Computed properties of Y3Ir2NiAl3 (P-62m)

The starting structure is a calculated one from the Open Quantum Materials Database.

Method
We optimised the atoms and lattice with plane-wave r2SCAN in our DFT code, keeping the symmetry. We then ran the hybrid HSE06 (our DFT code) on the result. For comparison we relaxed it with PBEsol (our DFT code) and the machine-learned potential MACE-MPA-0.

Computing times, on virtual CPUs of a shared AMD EPYC server
Method | k-points | One run
r2SCAN (our DFT code) | 6×6×8 | 71 s on 1 CPU
r2SCAN (VASP) | 6×6×8 | not given
PBEsol (our DFT code) | 6×6×8 | 56 s on 1 CPU
r2SCAN (our DFT code, second run) | 6×6×8 | 47 s on 1 CPU
OFR2 (VASP) | 6×6×8 | not given
HSE06 (our DFT code) | 6×6×8 | 90 s on 6 CPUs
HSEsol (our DFT code) | 6×6×8 | 1.8 min on 6 CPUs
MACE-MPA-0 | n/a | under 1 s on 1 CPU
PBEsol+DMFT (w2dynamics) | 8×6×6 | not given
One run is the wall time to compute the 9-atom cell from scratch, at fixed geometry with those k-points, plus any analysis of its bands, orbitals and charges, which differs between methods. DMFT's k-points and times are for primitive cells, which can have fewer atoms, and one run covers its bands and all the iterations of its loop.

The properties listed below are for a state with no moment on Ni. HSE06 tends to make a metal's bands too wide and its moments too large, so a GGA is often nearer to measurement. The density of states is a broadened average over interpolated bands, and can be 20% or more from the value at the Fermi level itself.

Structure
data_Y3Ir2NiAl3
_symmetry_space_group_name_H-M 'P-62m'
_symmetry_Int_Tables_number 189
_cell_length_a 6.875
_cell_length_b 6.875
_cell_length_c 4.087
_cell_angle_alpha 90
_cell_angle_beta 90
_cell_angle_gamma 120
loop_
_atom_site_label
_atom_site_fract_x
_atom_site_fract_y
_atom_site_fract_z
Al1 0 0.7667 0.5
Ni1 0 0 0
Y1 0 0.4093 0
Ir1 0.3333 0.6667 0.5

Properties
Property | Method and value
Formation energy (eV/atom) | r2SCAN gives −0.858, PBEsol gives −0.790, MACE-MPA-0 gives −0.800
Volume per atom (Å³) | r2SCAN gives 18.59, PBEsol gives 18.24, MACE-MPA-0 gives 18.92
Bulk modulus (GPa) | PBEsol gives 122, MACE-MPA-0 gives 93
Density of states at E_F (states/eV per atom) | r2SCAN gives 0.56, HSE06 gives 0.47, PBEsol gives 0.62
Shear modulus (GPa) | PBEsol gives 42, MACE-MPA-0 gives 39
Debye temperature from elasticity (K) | PBEsol gives 292, MACE-MPA-0 gives 283

It has no band gap in r2SCAN. It has none in HSE06 or HSEsol either. Dynamical mean-field theory (PBEsol+DMFT in w2dynamics; U = 8.5 eV and J = 0.93 eV on Ni d) describes the paramagnet at 600 K. Such results depend on U and J. The paramagnet is a Fermi liquid. It has a mass enhancement of 1.0 and no large unscreened d moment.

Stability
At 0 K, PBEsol finds no imaginary vibration at the zone centre.